Relaxed structures from a DFT study of interstitial C in GeSe2 (I-42d)

They can include metastable forms and reference structures, such as a clean host or a free molecule. Learned potentials proposed many of the starting structures, and made any amorphous part.

A periodic cell (1 C, 16 Ge and 32 Se atoms), relaxed in HSE06:
49
Lattice="-11.5864 0 0 0 -11.5864 0 -5.7932 -5.7932 9.6418" pbc="T T T"
Ge -5.758 -5.787 0.028
Ge -0.044 -5.803 0.001
Ge -0.081 -11.509 0.134
C -10.772 -10.132 1.225
Se -9.032 -10.075 1.18
Se -4.386 -10.134 1.203
Se -7.206 -7.232 1.215
Se -1.505 -7.22 1.19
Se -10.208 -4.35 1.196
Se -4.316 -4.327 1.193
Se -7.199 -1.456 1.175
Se -1.499 -1.499 1.2
Ge -11.686 -8.769 2.308
Ge -5.789 -8.684 2.434
Ge -11.629 -2.903 2.408
Ge -5.756 -2.884 2.383
Se -10.175 -7.387 3.508
Se -10.171 -13.058 3.596
Se -4.356 -13.045 3.637
Se -13.109 -10.131 3.616
Se -4.346 -7.259 3.633
Se -7.237 -4.296 3.563
Se -13.045 -4.318 3.658
Se -7.134 -10.138 3.757
Ge -2.923 -14.482 4.841
Ge -8.721 -8.713 4.808
Ge -8.695 -2.894 4.775
Ge -2.916 -8.691 4.851
Se -13.079 -13.031 6.036
Se -7.289 -13.031 5.99
Se -10.15 -10.161 6.004
Se -13.082 -7.239 6.045
Se -7.283 -7.249 5.984
Se -10.107 -4.367 5.965
Se -4.355 -4.338 6.045
Se -4.328 -10.125 6.087
Ge -8.712 -11.593 7.211
Ge -14.498 -5.767 7.246
Ge -8.682 -5.789 7.201
Ge -14.484 -11.586 7.265
Se -12.879 -15.935 8.246
Se -7.285 -15.941 8.443
Se -10.139 -13.013 8.437
Se -7.257 -10.171 8.406
Se -10.108 -7.212 8.428
Se -15.952 -13.007 8.451
Se -13.028 -10.175 8.475
Se -15.921 -7.082 8.59
Ge -11.57 -5.794 9.609

A periodic cell (1 C, 16 Ge and 32 Se atoms, charge -1, net moment 1 μB), relaxed in HSE06:
49
Lattice="-11.5864 0 0 0 -11.5864 0 -5.7932 -5.7932 9.6418" pbc="T T T"
Ge -0.05 -5.841 0.04
Ge -0.078 -11.435 0.13
Ge -5.761 -5.811 0.075
Se -9.004 -10.06 1.133
Se -1.508 -1.513 1.111
C -10.8 -10.127 1.214
Se -4.379 -10.143 1.206
Se -7.23 -7.312 1.184
Se -10.223 -4.348 1.202
Se -4.304 -4.303 1.177
Se -7.212 -1.399 1.2
Se -1.492 -7.202 1.294
Ge -11.669 -8.844 2.321
Ge -11.644 -2.862 2.369
Ge -5.755 -2.857 2.355
Ge -5.794 -8.708 2.451
Se -10.151 -13.027 3.53
Se -10.192 -7.427 3.542
Se -7.219 -4.287 3.536
Se -4.359 -13.025 3.628
Se -4.343 -7.264 3.622
Se -13.134 -10.153 3.654
Se -13.035 -4.283 3.651
Se -7.03 -10.132 3.878
Ge -8.706 -2.888 4.725
Ge -2.921 -14.457 4.832
Ge -8.705 -8.738 4.804
Ge -2.944 -8.713 4.868
Se -10.129 -4.358 5.892
Se -7.297 -13.045 5.969
Se -10.137 -10.175 6.024
Se -13.106 -7.236 6.024
Se -7.312 -7.241 5.997
Se -4.335 -4.323 6.036
Se -13.092 -13.017 6.058
Se -4.353 -10.127 6.153
Ge -8.715 -11.623 7.221
Ge -8.715 -5.762 7.183
Ge -14.498 -11.586 7.312
Ge -14.484 -5.751 7.255
Se -12.781 -15.956 8.143
Se -7.327 -15.917 8.418
Se -7.247 -10.213 8.414
Se -10.112 -7.214 8.419
Se -15.933 -13.037 8.504
Se -10.136 -13.028 8.465
Se -13.015 -10.188 8.503
Se -15.949 -7.04 8.564
Ge -11.568 -5.786 9.595

A periodic cell (1 C, 16 Ge and 32 Se atoms, charge -2), relaxed in HSE06:
49
Lattice="-11.5864 0 0 0 -11.5864 0 -5.7932 -5.7932 9.6418" pbc="T T T"
Ge -0.004 -11.272 0.006
Ge -0.082 -5.836 0.023
Ge -5.844 -5.844 0.427
Se -4.192 -4.036 1.008
Se -1.446 -1.357 1.022
C -10.774 -9.969 1.116
Se -7.584 -7.925 1.126
Se -4.413 -10.223 1.192
Se -10.254 -4.318 1.158
Se -7.198 -1.42 1.154
Se -1.553 -7.162 1.289
Se -9.05 -10.139 1.639
Ge -11.74 -8.805 2.288
Ge -11.654 -2.783 2.287
Ge -5.658 -2.804 2.298
Ge -5.923 -8.88 2.443
Se -7.167 -4.292 3.405
Se -10.119 -13.011 3.47
Se -4.469 -7.311 3.495
Se -13.214 -10.16 3.579
Se -10.285 -7.46 3.616
Se -13.048 -4.168 3.602
Se -4.404 -12.94 3.688
Se -6.96 -10.221 4.09
Ge -8.663 -2.905 4.627
Ge -2.929 -14.372 4.829
Ge -8.755 -8.822 4.796
Ge -3.034 -8.717 4.788
Se -10.129 -4.351 5.771
Se -7.358 -7.258 5.948
Se -13.172 -7.217 5.892
Se -4.352 -4.306 5.948
Se -7.353 -13.085 5.975
Se -13.087 -13.01 6.109
Se -10.202 -10.203 6.053
Se -4.347 -10.128 6.181
Ge -8.74 -5.744 7.099
Ge -14.5 -5.738 7.152
Ge -8.823 -11.696 7.268
Ge -14.444 -11.526 7.381
Se -12.872 -15.942 8.125
Se -7.369 -15.861 8.331
Se -7.263 -10.255 8.339
Se -10.166 -7.187 8.293
Se -15.932 -13.022 8.517
Se -12.956 -10.186 8.537
Se -15.942 -6.994 8.515
Se -10.19 -13.011 8.591
Ge -11.611 -5.788 9.528

A periodic cell (1 C, 16 Ge and 32 Se atoms, charge +4), relaxed in HSE06:
49
Lattice="-11.5864 0 0 0 -11.5864 0 -5.7932 -5.7932 9.6418" pbc="T T T"
Ge -5.872 -11.499 0.084
Ge -5.867 -5.786 0.143
Ge -11.245 -5.907 0.17
Se -1.493 -2.565 0.312
Se -10.73 -10.423 0.821
Se -4.395 -10.16 1.344
Se -7.267 -7.296 1.282
Se -1.348 -7.053 1.35
Se -9.837 -4.465 1.349
Se -4.415 -4.387 1.34
Se -7.221 -1.399 1.308
Ge -11.633 -8.71 2.403
Ge -11.501 -3.206 2.396
Ge -5.763 -8.632 2.505
Ge -5.733 -2.795 2.493
Se -10.334 -12.998 3.401
Se -9.972 -7.38 3.52
Se -4.173 -12.99 3.596
Se -12.979 -10.161 3.631
Se -13.092 -4.426 3.586
Se -4.293 -7.238 3.697
Se -7.219 -4.135 3.772
Se -7.04 -10.135 3.881
Ge -14.418 -14.474 4.847
Ge -8.8 -14.277 4.762
Ge -8.692 -8.851 4.83
Ge -14.425 -8.702 4.862
Se -12.903 -7.254 5.942
Se -10.273 -4.129 5.94
Se -4.227 -10.254 5.982
Se -4.252 -4.396 6.026
Se -12.937 -13.105 6.076
Se -7.374 -12.857 6.074
Se -10.169 -9.88 6.306
Se -7.185 -6.744 6.312
Ge -14.385 -11.658 7.224
Ge -14.314 -5.805 7.168
Ge -8.836 -11.505 7.348
Ge -8.922 -5.43 7.322
Se -15.965 -13.11 8.315
Se -6.808 -10.117 8.432
Se -10.203 -7.041 8.423
Se -13.083 -15.881 8.496
Se -13.039 -10.19 8.486
Se -15.458 -7.448 8.509
Ge -6.064 -6.786 8.458
Se -10.079 -12.95 8.637
Se -7.686 -15.53 8.849
C -6.301 -16.581 9.293

A periodic cell (1 C, 16 Ge and 32 Se atoms, charge +4), relaxed in DD-RSH-CAM:
49
Lattice="-11.5864 0 0 0 -11.5864 0 -5.7932 -5.7932 9.6418" pbc="T T T"
Ge -5.881 -11.496 0.089
Ge -5.859 -5.786 0.144
Ge -11.236 -5.911 0.166
Se -1.49 -2.571 0.303
Se -10.739 -10.427 0.822
Se -7.257 -7.291 1.282
Se -1.336 -7.054 1.343
Se -4.419 -4.38 1.342
Se -7.223 -1.396 1.313
Se -4.408 -10.158 1.353
Se -9.835 -4.473 1.352
Ge -11.641 -8.719 2.401
Ge -11.496 -3.215 2.398
Ge -5.764 -8.624 2.511
Ge -5.738 -2.792 2.494
Se -10.333 -13.008 3.401
Se -9.976 -7.392 3.508
Se -4.177 -12.999 3.6
Se -12.983 -10.161 3.634
Se -13.092 -4.425 3.583
Se -4.288 -7.243 3.701
Se -7.215 -4.125 3.784
Se -7.037 -10.126 3.891
Ge -14.415 -14.474 4.844
Ge -8.801 -14.274 4.768
Ge -8.703 -8.856 4.818
Ge -14.42 -8.704 4.864
Se -12.904 -7.254 5.947
Se -10.271 -4.122 5.946
Se -4.215 -10.263 5.976
Se -4.242 -4.402 6.014
Se -12.936 -13.105 6.066
Se -7.382 -12.842 6.069
Se -10.165 -9.874 6.31
Se -7.195 -6.725 6.307
Ge -14.379 -11.665 7.222
Ge -14.312 -5.804 7.167
Ge -8.839 -11.501 7.349
Ge -8.927 -5.422 7.331
Se -15.956 -13.11 8.317
Se -6.798 -10.122 8.424
Se -10.21 -7.031 8.427
Ge -6.071 -6.784 8.448
Se -13.091 -15.883 8.502
Se -13.031 -10.203 8.482
Se -15.464 -7.441 8.502
Se -10.075 -12.949 8.638
Se -7.687 -15.534 8.858
C -6.306 -16.587 9.293

A periodic cell (1 C, 16 Ge and 32 Se atoms, charge +2), relaxed in DD-RSH-CAM:
49
Lattice="-11.5864 0 0 0 -11.5864 0 -5.7932 -5.7932 9.6418" pbc="T T T"
Ge -5.739 -11.605 0.059
C -10.579 -11.178 0.337
Se -9.63 -9.715 0.749
Ge -0.888 -11.336 0.889
Se -1.633 -1.934 0.976
Se -1.27 -7.288 1.127
Se -10.142 -4.356 1.118
Se -4.398 -4.371 1.145
Se -7.278 -7.198 1.202
Se -7.22 -1.419 1.236
Se -4.411 -10.091 1.297
Ge -11.246 -8.586 2.235
Ge -5.922 -8.685 2.415
Ge -11.644 -3.048 2.388
Ge -5.813 -2.941 2.386
Se -12.566 -10.341 3.042
Se -4.402 -7.186 3.531
Se -10.236 -13.147 3.556
Se -4.354 -13.136 3.615
Se -7.262 -4.37 3.553
Se -7.325 -10.083 3.67
Se -10.116 -7.189 3.719
Se -13.042 -4.48 3.651
Ge -8.726 -2.96 4.745
Ge -2.881 -2.971 4.769
Ge -8.69 -8.635 4.938
Ge -3.424 -8.47 5.128
Se -4.38 -10.408 5.788
Se -13.019 -13.072 5.919
Se -7.332 -13.082 5.95
Se -10.157 -10.113 6.045
Se -10.111 -4.418 5.975
Se -7.239 -7.215 6.146
Se -4.28 -4.386 6.07
Se -13.228 -7.476 6.202
Ge -14.425 -11.676 7.172
Ge -8.744 -11.644 7.174
Ge -8.721 -5.781 7.309
Ge -14.346 -5.657 7.308
Se -16.025 -13.019 8.243
Se -12.745 -15.898 8.316
Se -7.267 -10.197 8.311
Se -10.149 -13.061 8.432
Se -13.081 -10.207 8.408
Se -10.167 -7.256 8.446
Se -7.526 -15.871 8.694
Se -15.882 -6.743 8.845
Ge -5.778 -11.549 9.523
Ge -11.6 -11.623 9.593

A periodic cell (1 C, 16 Ge and 32 Se atoms, charge +1, net moment 1 μB), relaxed in DD-RSH-CAM:
49
Lattice="-11.5864 0 0 0 -11.5864 0 -5.7932 -5.7932 9.6418" pbc="T T T"
Ge -0.047 -11.489 0.06
Se -7.22 -1.437 1.15
C -10.734 -10.137 1.217
Se -9 -10.099 1.192
Se -4.374 -10.134 1.215
Se -1.442 -7.298 1.159
Se -10.202 -4.351 1.207
Se -4.405 -4.344 1.201
Se -1.439 -1.401 1.229
Se -7.225 -7.239 1.26
Ge -11.649 -8.786 2.358
Ge -5.765 -8.674 2.439
Ge -11.616 -2.893 2.407
Ge -5.813 -2.884 2.41
Se -10.114 -7.383 3.478
Se -10.179 -13.059 3.625
Se -4.37 -13.042 3.602
Se -13.081 -10.158 3.623
Se -4.32 -7.25 3.622
Se -13.067 -4.315 3.601
Se -7.272 -4.305 3.588
Se -7.176 -10.128 3.707
Ge -14.479 -8.689 4.836
Ge -8.719 -8.709 4.847
Ge -8.714 -2.892 4.811
Ge -2.926 -2.887 4.8
Se -13.094 -13.041 6.024
Se -7.305 -13.036 6.029
Se -10.148 -10.154 6.028
Se -7.274 -7.259 6.013
Se -13.062 -7.239 6.043
Se -10.116 -4.387 5.993
Se -4.345 -4.332 6.019
Se -4.329 -10.104 6.06
Ge -14.503 -11.589 7.235
Ge -8.726 -11.597 7.246
Ge -14.497 -5.769 7.202
Ge -8.673 -5.79 7.22
Se -12.949 -15.932 8.325
Se -7.262 -15.907 8.42
Se -15.972 -13.007 8.416
Se -10.164 -13.029 8.446
Se -13.056 -10.172 8.447
Se -7.275 -10.17 8.441
Se -10.097 -7.219 8.446
Se -15.885 -7.092 8.579
Ge -11.605 -11.594 9.635
Ge -5.822 -11.589 9.637
Ge -11.552 -5.793 9.618

A periodic cell (1 C, 16 Ge and 32 Se atoms), relaxed in DD-RSH-CAM:
49
Lattice="-11.5864 0 0 0 -11.5864 0 -5.7932 -5.7932 9.6418" pbc="T T T"
Ge -5.764 -5.791 0.024
Ge -0.077 -11.51 0.125
C -10.78 -10.133 1.225
Se -9.043 -10.075 1.182
Se -4.38 -10.138 1.21
Se -7.207 -7.228 1.224
Se -1.488 -7.22 1.19
Se -10.213 -4.354 1.208
Se -4.332 -4.332 1.2
Se -7.198 -1.45 1.167
Se -1.494 -1.486 1.204
Ge -11.684 -8.77 2.315
Ge -5.788 -8.687 2.43
Ge -11.632 -2.901 2.409
Ge -5.766 -2.88 2.384
Se -10.166 -7.379 3.492
Se -10.168 -13.063 3.594
Se -4.353 -13.048 3.628
Se -13.114 -10.138 3.608
Se -4.342 -7.264 3.624
Se -7.238 -4.304 3.558
Se -7.137 -10.135 3.748
Se -13.046 -4.323 3.651
Ge -2.917 -14.479 4.834
Ge -8.724 -8.713 4.797
Ge -2.917 -8.697 4.845
Ge -8.689 -2.895 4.773
Se -7.292 -13.032 5.997
Se -10.142 -10.154 6.01
Se -7.3 -7.257 5.995
Se -13.097 -7.242 6.048
Se -10.1 -4.358 5.972
Se -4.341 -4.331 6.047
Se -13.083 -13.039 6.054
Se -4.327 -10.122 6.092
Ge -8.714 -11.595 7.217
Ge -8.685 -5.785 7.211
Ge -14.483 -11.581 7.27
Ge -14.5 -5.766 7.255
Se -12.883 -15.936 8.252
Se -7.285 -15.936 8.445
Se -15.956 -13.008 8.439
Se -10.143 -13.018 8.437
Se -7.249 -10.17 8.393
Se -10.107 -7.217 8.431
Se -13.023 -10.167 8.471
Se -15.915 -7.09 8.596
Ge -5.833 -11.592 9.636
Ge -11.566 -5.789 9.607

A periodic cell (1 C, 16 Ge and 32 Se atoms, charge -1, net moment 1 μB), relaxed in DD-RSH-CAM:
49
Lattice="-11.5864 0 0 0 -11.5864 0 -5.7932 -5.7932 9.6418" pbc="T T T"
Ge -0.048 -5.839 0.037
Ge -0.077 -11.434 0.128
Ge -5.761 -5.813 0.068
Se -9.012 -10.061 1.131
Se -1.502 -1.51 1.111
C -10.808 -10.129 1.214
Se -4.381 -10.142 1.209
Se -7.222 -7.305 1.188
Se -10.226 -4.348 1.205
Se -4.314 -4.306 1.181
Se -7.207 -1.395 1.197
Se -1.484 -7.2 1.295
Ge -11.669 -8.847 2.32
Ge -11.645 -2.861 2.372
Ge -5.761 -2.857 2.357
Ge -5.793 -8.707 2.452
Se -10.148 -13.029 3.527
Se -10.19 -7.431 3.532
Se -7.221 -4.29 3.536
Se -4.357 -13.024 3.619
Se -4.338 -7.265 3.618
Se -13.036 -4.285 3.649
Se -13.136 -10.153 3.655
Se -7.032 -10.132 3.873
Ge -8.705 -2.888 4.723
Ge -2.92 -14.454 4.826
Ge -8.706 -8.739 4.797
Ge -2.942 -8.71 4.868
Se -10.125 -4.354 5.896
Se -7.304 -13.045 5.974
Se -10.129 -10.174 6.026
Se -13.11 -7.235 6.034
Se -7.319 -7.244 5.997
Se -4.328 -4.317 6.037
Se -13.098 -13.02 6.064
Se -4.348 -10.125 6.151
Ge -8.717 -11.624 7.227
Ge -8.717 -5.765 7.183
Ge -14.5 -11.586 7.315
Ge -14.486 -5.747 7.262
Se -12.783 -15.954 8.147
Se -7.326 -15.922 8.414
Se -7.246 -10.213 8.412
Se -10.109 -7.218 8.42
Se -15.933 -13.039 8.505
Se -10.138 -13.035 8.466
Se -13.014 -10.189 8.501
Se -15.95 -7.039 8.566
Ge -11.565 -5.783 9.592

A periodic cell (1 C, 16 Ge and 32 Se atoms, charge -2), relaxed in DD-RSH-CAM:
49
Lattice="-11.5864 0 0 0 -11.5864 0 -5.7932 -5.7932 9.6418" pbc="T T T"
Ge -11.583 -11.268 0.014
Ge -0.084 -5.831 0.021
Ge -5.85 -5.854 0.418
Se -4.208 -4.052 1.017
Se -1.438 -1.352 1.025
C -10.775 -9.961 1.117
Se -7.596 -7.937 1.129
Se -7.196 -1.417 1.147
Se -4.41 -10.22 1.196
Se -10.255 -4.319 1.161
Se -1.549 -7.16 1.286
Se -9.054 -10.136 1.648
Ge -11.733 -8.8 2.286
Ge -11.654 -2.785 2.287
Ge -5.668 -2.806 2.298
Ge -5.927 -8.886 2.442
Se -7.173 -4.285 3.414
Se -10.119 -13.019 3.471
Se -4.474 -7.321 3.494
Se -13.209 -10.149 3.579
Se -10.283 -7.459 3.615
Se -13.05 -4.167 3.599
Se -4.402 -12.946 3.677
Se -6.962 -10.221 4.09
Ge -8.665 -2.902 4.638
Ge -2.927 -14.37 4.825
Ge -8.754 -8.821 4.792
Ge -3.031 -8.712 4.79
Se -10.126 -4.355 5.778
Se -13.17 -7.215 5.897
Se -4.348 -4.302 5.946
Se -7.349 -13.088 5.984
Se -10.198 -10.201 6.049
Se -7.354 -7.264 5.952
Se -13.089 -13.006 6.104
Se -4.345 -10.123 6.178
Ge -14.501 -5.736 7.15
Ge -8.735 -5.749 7.099
Ge -8.819 -11.692 7.264
Ge -14.45 -11.528 7.373
Se -12.875 -15.946 8.127
Se -7.363 -15.87 8.331
Se -7.262 -10.255 8.336
Se -10.168 -7.183 8.293
Se -15.939 -13.017 8.51
Se -12.959 -10.196 8.532
Se -15.94 -6.987 8.518
Se -10.186 -13.008 8.586
Ge -11.607 -5.783 9.53

A periodic cell (16 Ge and 32 Se atoms), relaxed in DD-RSH-CAM:
48
Lattice="-11.5864 0 0 0 -11.5864 0 -5.7932 -5.7932 9.6418" pbc="T T T"
Ge -5.808 -11.578 0.019
Ge -0.016 -11.581 0.027
Se -10.179 -10.144 1.242
Se -4.395 -10.136 1.237
Se -7.224 -7.243 1.198
Se -1.425 -7.241 1.205
Se -10.178 -4.352 1.198
Se -4.395 -4.348 1.195
Se -1.439 -1.453 1.216
Se -7.229 -1.449 1.212
Ge -11.592 -8.674 2.427
Ge -5.808 -8.672 2.429
Ge -11.602 -2.91 2.406
Ge -5.807 -2.902 2.41
Se -10.146 -13.08 3.604
Se -4.349 -13.077 3.612
Se -13.044 -10.091 3.625
Se -7.25 -10.095 3.636
Se -10.147 -7.252 3.626
Se -4.353 -7.254 3.623
Se -13.038 -4.334 3.615
Se -7.245 -4.325 3.622
Ge -8.707 -8.676 4.833
Ge -2.917 -8.668 4.837
Ge -8.698 -2.904 4.821
Ge -2.899 -2.908 4.815
Se -13.069 -13.048 6.024
Se -7.284 -13.04 6.028
Se -4.323 -10.164 6.004
Se -10.126 -10.138 6.025
Se -4.323 -4.352 6.023
Se -10.115 -4.348 6.031
Se -13.082 -7.251 6.069
Se -7.29 -7.244 6.058
Ge -14.497 -11.602 7.223
Ge -8.704 -11.586 7.228
Ge -14.497 -5.78 7.257
Ge -8.704 -5.785 7.255
Se -15.939 -13.02 8.439
Se -10.147 -13.013 8.431
Se -13.046 -10.174 8.417
Se -7.249 -10.169 8.429
Se -7.248 -15.953 8.456
Se -13.041 -15.95 8.455
Se -15.938 -7.199 8.466
Se -10.143 -7.206 8.466
Ge -11.601 -11.591 9.629
Ge -5.802 -11.591 9.632

A periodic cell (1 C, 16 Ge and 32 Se atoms, charge +2), relaxed in HSE06:
49
Lattice="-11.5864 0 0 0 -11.5864 0 -5.7932 -5.7932 9.6418" pbc="T T T"
Ge -5.734 -11.598 0.071
C -10.576 -11.176 0.336
Se -9.63 -9.711 0.748
Ge -0.884 -11.335 0.892
Se -1.632 -1.935 0.971
Se -1.282 -7.288 1.125
Se -10.144 -4.36 1.12
Se -4.388 -4.372 1.148
Se -7.287 -7.189 1.203
Se -7.225 -1.414 1.239
Se -4.39 -10.085 1.305
Ge -11.255 -8.585 2.234
Ge -5.929 -8.687 2.404
Ge -11.643 -3.045 2.39
Ge -5.815 -2.943 2.382
Se -12.576 -10.34 3.048
Se -4.407 -7.198 3.537
Se -10.238 -13.132 3.554
Se -4.351 -13.141 3.613
Se -13.045 -4.485 3.648
Se -7.263 -4.378 3.552
Se -7.324 -10.084 3.671
Se -10.129 -7.189 3.723
Ge -8.729 -2.958 4.736
Ge -2.876 -2.972 4.775
Ge -8.691 -8.632 4.936
Ge -3.4 -8.468 5.136
Se -4.381 -10.402 5.786
Se -13.011 -13.073 5.926
Se -7.333 -13.084 5.948
Se -10.152 -10.113 6.049
Se -10.111 -4.418 5.971
Se -4.298 -4.376 6.071
Se -13.193 -7.479 6.208
Se -7.235 -7.218 6.151
Ge -14.422 -11.67 7.17
Ge -8.746 -11.65 7.179
Ge -8.722 -5.784 7.31
Ge -14.354 -5.663 7.286
Se -16.027 -13.024 8.23
Se -12.751 -15.917 8.307
Se -7.266 -10.194 8.306
Se -10.156 -13.067 8.438
Se -13.083 -10.197 8.412
Se -10.174 -7.255 8.449
Se -7.525 -15.872 8.692
Se -15.877 -6.742 8.843
Ge -5.779 -11.553 9.519
Ge -11.603 -11.618 9.597

A periodic cell (1 C, 16 Ge and 32 Se atoms, charge +2), relaxed in DD-RSH-CAM:
49
Lattice="-11.5864 0 0 0 -11.5864 0 -5.7932 -5.7932 9.6418" pbc="T T T"
Ge -5.791 -0.064 0.047
C -10.629 -11.168 0.384
Se -9.641 -9.73 0.815
Ge -0.961 -11.288 0.917
Se -1.261 -7.264 1.119
Se -10.17 -4.311 1.104
Se -1.7 -1.882 1.065
Se -4.447 -10.128 1.248
Se -7.263 -7.199 1.216
Se -4.412 -4.364 1.164
Se -7.258 -1.452 1.244
Ge -11.226 -8.509 2.256
Ge -5.884 -8.681 2.403
Ge -11.666 -3.025 2.407
Ge -5.843 -2.96 2.403
Se -12.608 -10.223 3.148
Se -4.275 -7.261 3.456
Se -10.249 -13.127 3.564
Se -13.062 -4.483 3.635
Se -7.307 -4.38 3.566
Se -4.41 -13.166 3.669
Se -7.285 -10.049 3.697
Se -10.076 -7.142 3.737
Ge -3.043 -8.673 4.791
Ge -2.916 -3.011 4.786
Ge -8.745 -2.948 4.759
Ge -8.658 -8.607 4.953
Se -4.268 -10.361 5.757
Se -7.345 -13.064 5.947
Se -13.029 -13.156 5.952
Se -10.139 -10.083 6.043
Se -4.32 -4.458 6.048
Se -10.133 -4.388 6.009
Se -13.116 -7.477 6.128
Se -7.232 -7.175 6.177
Ge -14.407 -11.678 7.141
Ge -8.747 -11.625 7.178
Ge -14.399 -5.776 7.256
Ge -8.74 -5.763 7.33
Se -16.01 -13.005 8.238
Se -12.831 -15.987 8.296
Se -7.259 -10.174 8.301
Se -10.15 -13.04 8.439
Se -13.073 -10.208 8.39
Se -10.151 -7.263 8.468
Se -7.547 -15.829 8.711
Se -15.984 -6.744 8.885
Ge -5.767 -11.528 9.498
Ge -11.609 -11.609 9.6

A periodic cell (1 C, 16 Ge and 32 Se atoms, charge +2), relaxed in r2SCAN+rVV10:
49
Lattice="-11.5864 0 0 0 -11.5864 0 -5.7932 -5.7932 9.6418" pbc="T T T"
Ge -5.735 -11.599 0.069
C -10.578 -11.191 0.345
Se -9.613 -9.723 0.761
Ge -0.889 -11.33 0.904
Se -1.645 -1.94 0.964
Se -1.298 -7.282 1.137
Se -10.132 -4.358 1.116
Se -4.374 -4.374 1.143
Se -7.307 -7.193 1.198
Se -7.231 -1.415 1.244
Se -4.387 -10.08 1.307
Ge -11.254 -8.58 2.243
Ge -5.936 -8.685 2.41
Ge -11.641 -3.042 2.389
Ge -5.808 -2.946 2.387
Se -12.587 -10.336 3.072
Se -4.408 -7.177 3.535
Se -10.235 -13.114 3.552
Se -4.35 -13.123 3.617
Se -13.044 -4.499 3.645
Se -7.255 -4.4 3.552
Se -7.333 -10.106 3.667
Se -10.133 -7.169 3.735
Ge -8.726 -2.962 4.725
Ge -2.878 -2.975 4.773
Ge -8.692 -8.635 4.934
Ge -3.385 -8.465 5.123
Se -4.39 -10.392 5.793
Se -13.003 -13.065 5.919
Se -7.326 -13.09 5.946
Se -10.169 -10.116 6.045
Se -10.124 -4.412 5.968
Se -7.22 -7.218 6.145
Se -4.31 -4.379 6.073
Se -13.167 -7.475 6.192
Ge -14.419 -11.667 7.176
Ge -8.748 -11.653 7.176
Ge -8.718 -5.781 7.301
Ge -14.353 -5.671 7.284
Se -16.027 -13.039 8.232
Se -12.753 -15.903 8.306
Se -7.262 -10.183 8.295
Se -10.153 -13.082 8.442
Se -13.082 -10.179 8.42
Se -10.179 -7.264 8.433
Se -7.523 -15.86 8.688
Se -15.875 -6.77 8.845
Ge -5.782 -11.554 9.519
Ge -11.605 -11.622 9.597
